Relaxed structures: Cd2ZnS2Se

Hydrostatic pressure was applied to Cd2ZnS2Se. The atoms and the lattice relaxed at each pressure.

Cd2ZnS2Se (P3m1), relaxed in PBEsol (GPAW):
{"group": "P3m1", "cell": {"a": 4.048, "c": 10.07}, "sites": [["Cd", "1a", 0, 0, 0.0054], ["Cd", "1c", "2/3", "1/3", 0.3432], ["S", "1a", 0, 0, 0.2532], ["S", "1c", "2/3", "1/3", 0.5933], ["Se", "1b", "1/3", "2/3", 0.8981], ["Zn", "1b", "1/3", "2/3", 0.6567]]}

Cd2ZnS2Se (P3m1), relaxed in LDA (SIESTA):
{"group": "P3m1", "cell": {"a": 4.02, "c": 10.018}, "sites": [["Cd", "1a", 0, 0, 0.0067], ["Cd", "1c", "2/3", "1/3", 0.3432], ["S", "1a", 0, 0, 0.2538], ["S", "1c", "2/3", "1/3", 0.5927], ["Se", "1b", "1/3", "2/3", 0.8981], ["Zn", "1b", "1/3", "2/3", 0.6555]]}

Cd2ZnS2Se (P3m1), at 1.5 GPa, relaxed in PBEsol (GPAW):
{"group": "P3m1", "cell": {"a": 4.013, "c": 10.011}, "sites": [["Cd", "1a", 0, 0, 0.0059], ["Cd", "1c", "2/3", "1/3", 0.3439], ["S", "1a", 0, 0, 0.2532], ["S", "1c", "2/3", "1/3", 0.5936], ["Se", "1b", "1/3", "2/3", 0.8973], ["Zn", "1b", "1/3", "2/3", 0.6561]]}

Cd2ZnS2Se (P3m1), at 1.5 GPa, relaxed in r2SCAN (VASP):
{"group": "P3m1", "cell": {"a": 4.048, "c": 10.12}, "sites": [["Cd", "1a", 0, 0, 0.0053], ["Cd", "1c", "2/3", "1/3", 0.3445], ["S", "1a", 0, 0, 0.2528], ["S", "1c", "2/3", "1/3", 0.594], ["Se", "1b", "1/3", "2/3", 0.8966], ["Zn", "1b", "1/3", "2/3", 0.6569]]}

Cd2ZnS2Se (P3m1), at 3 GPa, relaxed in PBEsol (GPAW):
{"group": "P3m1", "cell": {"a": 3.981, "c": 9.959}, "sites": [["Cd", "1a", 0, 0, 0.0063], ["Cd", "1c", "2/3", "1/3", 0.3446], ["S", "1a", 0, 0, 0.2531], ["S", "1c", "2/3", "1/3", 0.5938], ["Se", "1b", "1/3", "2/3", 0.8965], ["Zn", "1b", "1/3", "2/3", 0.6556]]}

Cd2ZnS2Se (P3m1), at 3 GPa, relaxed in r2SCAN (VASP):
{"group": "P3m1", "cell": {"a": 4.015, "c": 10.068}, "sites": [["Cd", "1a", 0, 0, 0.0057], ["Cd", "1c", "2/3", "1/3", 0.3451], ["S", "1a", 0, 0, 0.2526], ["S", "1c", "2/3", "1/3", 0.5942], ["Se", "1b", "1/3", "2/3", 0.8958], ["Zn", "1b", "1/3", "2/3", 0.6565]]}

Cd2ZnS2Se (P3m1), at 4.5 GPa, relaxed in PBEsol (GPAW):
{"group": "P3m1", "cell": {"a": 3.952, "c": 9.914}, "sites": [["Cd", "1a", 0, 0, 0.0068], ["Cd", "1c", "2/3", "1/3", 0.3452], ["S", "1a", 0, 0, 0.253], ["S", "1c", "2/3", "1/3", 0.5941], ["Se", "1b", "1/3", "2/3", 0.8958], ["Zn", "1b", "1/3", "2/3", 0.6552]]}

Cd2ZnS2Se (P3m1), at 4.5 GPa, relaxed in r2SCAN (VASP):
{"group": "P3m1", "cell": {"a": 3.985, "c": 10.022}, "sites": [["Cd", "1a", 0, 0, 0.0061], ["Cd", "1c", "2/3", "1/3", 0.3458], ["S", "1a", 0, 0, 0.2524], ["S", "1c", "2/3", "1/3", 0.5944], ["Se", "1b", "1/3", "2/3", 0.8951], ["Zn", "1b", "1/3", "2/3", 0.6561]]}

Cd2ZnS2Se (P3m1), at 6 GPa, relaxed in PBEsol (GPAW):
{"group": "P3m1", "cell": {"a": 3.924, "c": 9.875}, "sites": [["Cd", "1a", 0, 0, 0.0072], ["Cd", "1c", "2/3", "1/3", 0.3459], ["S", "1a", 0, 0, 0.2528], ["S", "1c", "2/3", "1/3", 0.5943], ["Se", "1b", "1/3", "2/3", 0.8951], ["Zn", "1b", "1/3", "2/3", 0.6548]]}

Cd2ZnS2Se (P3m1), at 6 GPa, relaxed in r2SCAN (VASP):
{"group": "P3m1", "cell": {"a": 3.957, "c": 9.98}, "sites": [["Cd", "1a", 0, 0, 0.0066], ["Cd", "1c", "2/3", "1/3", 0.3464], ["S", "1a", 0, 0, 0.2523], ["S", "1c", "2/3", "1/3", 0.5946], ["Se", "1b", "1/3", "2/3", 0.8944], ["Zn", "1b", "1/3", "2/3", 0.6557]]}

Cd2ZnS2Se (P3m1), at 6 GPa, relaxed in LDA (SIESTA):
{"group": "P3m1", "cell": {"a": 3.907, "c": 9.837}, "sites": [["Cd", "1a", 0, 0, 0.0083], ["Cd", "1c", "2/3", "1/3", 0.3456], ["S", "1a", 0, 0, 0.2535], ["S", "1c", "2/3", "1/3", 0.5937], ["Se", "1b", "1/3", "2/3", 0.8952], ["Zn", "1b", "1/3", "2/3", 0.6538]]}
